Crystal record: Ga2Al6N4SbAs3 (Cm)

This crystal was modelled from GaAl3N2Sb2 (Cmm2; itself made from GaAl3N4 by substitution) by replacing 75% of the Sb by As in an ordered pattern.

Method
VASP relaxed the cell in PBEsol, with PBE PAW potentials (N, Al, Ga_d, As, Sb), a 520 eV cutoff, Gaussian smearing of 0.1 eV. A copy was also relaxed with the machine-learned potential PET-OMat-S.

Computing times, on virtual CPUs of a shared Intel Xeon server
Method | k-points | One run
PBEsol (VASP) | 5×5×5 | 3.2 min on 2 CPUs
r2SCAN (VASP) | 5×5×5 | 4.4 min on 4 CPUs
PET-OMat-S | n/a | under 1 s on 1 CPU
One run is the wall time to compute the 16-atom cell from scratch, at fixed geometry with those k-points, plus any analysis of its bands, orbitals and charges, which differs between methods.

A machine-learned potential finds that this structure, once disturbed, distorts and gains at least 39 meV per atom. The density of states is a broadened average over interpolated bands, and can be 20% or more from the value at the Fermi level itself.

Structure
Monoclinic, Cm (No. 8), with a = 12.492 Å, b = 7.638 Å, c = 6.341 Å, β = 119.7°
N 4b (0.1249, 0.214, 0.627), 4b (0.1218, 0.262, 0.124)
Al 4b (0.2143, 0.253, 0.466), 4b (0.2145, 0.245, 0.963), 2a (0.5515, 0, 0.085), 2a (0.0411, 0, 0.547)
Ga 2a (0.0428, 0, 0.041), 2a (0.5634, 0, 0.521)
As 2a (0.3573, 0, 0.112), 2a (0.8591, 0, 0.618), 2a (0.8573, 0, 0.108)
Sb 2a (0.3765, 0, 0.608)

Properties
Method | Formation energy (eV/atom) | Volume per atom (Å³) | Density of states within 0.4 eV of E_F (states/eV per atom)
PBEsol | −0.431 | 16.42 | 0.23
PET-OMat-S | −0.411 | 17.41 | n/a

It has no band gap in PBEsol.

Stability
At 0 K, PET-OMat-S finds it unstable, with imaginary vibration at the zone centre (down to 65i cm⁻¹).